Crystal record: La3YC (Pm-3m)

This crystal was modelled from La3InN (Pm-3m) by replacing N by C, then replacing In by Y.

Method
PBEsol: plane-wave DFT (VASP), gave the structure
PET-MAD-S 1.6: machine-learned potential, relaxed for itself
LAK: meta-GGA DFT (VASP), at the PBEsol geometry

Computing times, on virtual CPUs of a shared server
Method | k-points | One run
PBEsol (VASP) | 7×7×7 | 70 s on 1 CPU
LAK (VASP) | 7×7×7 | 4.3 min on 1 CPU
PET-MAD-S 1.6 | n/a | under 1 s on 1 CPU
One run is the wall time to compute the 5-atom cell from scratch, at fixed geometry with those k-points, plus any analysis of its bands, orbitals and charges, which differs between methods.

The density of states is a broadened average over interpolated bands, and can be 20% or more from the value at the Fermi level itself. The formation energy's elemental references include diamond-cubic C.

Structure
The crystal is cubic (Pm-3m). Its primitive cell in POSCAR format:
La3YC
1.0
5.2456 0 0
0 5.2456 0
0 0 5.2456
C Y La
1 1 3
Direct
0.5 0.5 0.5
0 0 0
0.5 0.5 0
0 0.5 0.5
0.5 0 0.5

Stability
At 0 K, PBEsol finds no imaginary vibration at the zone centre. In PBEsol it is unstable against its elements.

Properties
Formation energy (eV/atom): PBEsol gives 0.093, PET-MAD-S 1.6 gives −0.017
Volume per atom (Å³): PBEsol gives 28.87, PET-MAD-S 1.6 gives 30.32
Bulk modulus (GPa): PET-MAD-S 1.6 gives 36
Density of states at E_F (states/eV per atom): PBEsol gives 1.62, LAK gives 1.34
Highest phonon at Γ (cm⁻¹): PBEsol gives 139, PET-MAD-S 1.6 gives 163

It has no band gap in PBEsol, and the states at the Fermi level are mainly La d and Y d. RevPBE in the program GPAW has no result, as it didn't converge within the allowed steps.